Relaxed structures: HfZr2GeO8

One point defect at a time was put into HfZr2GeO8: O vacancy (site 4 of 8); Zr vacancy (site 1 of 2); Li interstitial. The perfect cell has 24 atoms. Its lattice was held, and the atoms relaxed.

A neutral O vacancy (site 4 of 8) in HfZr2GeO8 (Pm), 24-atom cell, relaxed in PBEsol:
23
Lattice="-6.3218 3.9275 -0.0091 6.3218 3.9275 0.0091 -0.0136 3.9275 -9.3624" pbc="T T T"
O 3.149 7.604 -8.585
Ge -3.168 5.378 -7.982
Ge 3.152 5.677 -7.97
O -1.706 5.823 -7.17
O 1.695 9.752 -7.155
O 1.693 5.899 -6.92
O 4.615 5.9 -6.927
Zr -0.051 5.906 -6.081
Zr 0.032 9.833 -6.082
O -0.019 3.946 -5.518
O -0.016 7.875 -5.518
O 0.255 1.994 -3.975
O -0.255 5.921 -3.973
Zr -0.042 3.954 -3.387
Zr 0.022 7.885 -3.386
O -1.624 3.711 -2.272
O 1.523 4.312 -2.311
O 4.763 4.317 -2.329
O 1.587 7.643 -2.245
O -3.169 6.003 -1.388
Hf 3.149 4.013 -1.315
Hf -3.173 4.059 -1.196
O -3.163 2.116 -0.275

A neutral Li interstitial in HfZr2GeO8 (Pm), 24-atom cell, relaxed in PBEsol:
25
Lattice="-6.3218 3.9275 -0.0091 6.3218 3.9275 0.0091 -0.0136 3.9275 -9.3624" pbc="T T T"
O -3.142 7.855 -8.357
O 3.191 7.855 -8.411
Ge -3.145 5.809 -8.011
Ge 3.177 5.973 -8.002
O -1.553 5.981 -7.132
O -1.553 9.729 -7.132
Li -1.836 7.855 -6.912
O -4.521 5.845 -6.843
O 1.8 5.938 -6.834
Zr 0.065 5.868 -6
Zr 0.065 9.842 -6
O -0.188 3.927 -5.457
O -0.306 7.855 -5.493
O 0.114 1.96 -3.897
O 0.114 5.895 -3.897
Zr -0.169 3.927 -3.314
Zr -0.142 7.855 -3.321
O 4.441 3.927 -2.486
O -1.881 3.927 -2.422
O 1.276 3.927 -2.022
O 1.276 7.855 -1.986
Hf 3.004 3.927 -1.179
Hf -3.326 3.927 -1.112
O -3.222 5.905 -0.608
O 3.1 5.877 -0.599
